Relaxed structures: PbCdSSe

One point defect at a time was put into PbCdSSe: Se-on-S antisite; Se vacancy. The perfect cell has 28 atoms. Its lattice was held, and the atoms relaxed.

PbCdSSe (R3m), relaxed in PBE (GPAW):
{"group": "R3m", "cell": {"a": 4.139, "c": 20.281}, "sites": [["Cd", "3a", 0, 0, 0.4956], ["Pb", "3a", 0, 0, 0.0024], ["S", "3a", 0, 0, 0.7596], ["Se", "3a", 0, 0, 0.2424]]}

A neutral Se-on-S antisite in PbCdSSe (R3m), 28-atom cell, relaxed in PBE (GPAW):
{"group": "R3", "cell": {"a": 10.951, "c": 20.281}, "sites": [["Cd", "3a", 0, 0, 0.4954], ["Cd", "9b", 0.0465, 0.8094, 0.1621], ["Cd", "9b", 0.138, 0.4213, 0.497], ["Pb", "3a", 0, 0, 0.0022], ["Pb", "9b", 0.0494, 0.8068, 0.6682], ["Pb", "9b", 0.143, 0.4291, 0.0025], ["S", "9b", 0.0452, 0.8083, 0.4265], ["S", "9b", 0.1429, 0.4301, 0.7587], ["Se", "3a", 0, 0, 0.2417], ["Se", "3a", 0, 0, 0.7606], ["Se", "9b", 0.0509, 0.8108, 0.9091], ["Se", "9b", 0.1439, 0.4292, 0.2425]]}

A neutral Se vacancy in PbCdSSe (R3m), 28-atom cell, relaxed in PBE (GPAW):
{"group": "R3", "cell": {"a": 10.951, "c": 20.281}, "sites": [["Cd", "3a", 0, 0, 0.6423], ["Cd", "9b", 0.0538, 0.8002, 0.2994], ["Cd", "9b", 0.1379, 0.4312, 0.641], ["Pb", "3a", 0, 0, 0.146], ["Pb", "9b", 0.0537, 0.8144, 0.8138], ["Pb", "9b", 0.173, 0.4604, 0.1393], ["S", "3a", 0, 0, 0.9043], ["S", "9b", 0.0568, 0.819, 0.565], ["S", "9b", 0.156, 0.4333, 0.9109], ["Se", "9b", 0.039, 0.8039, 0.0535], ["Se", "9b", 0.1471, 0.4233, 0.3844]]}
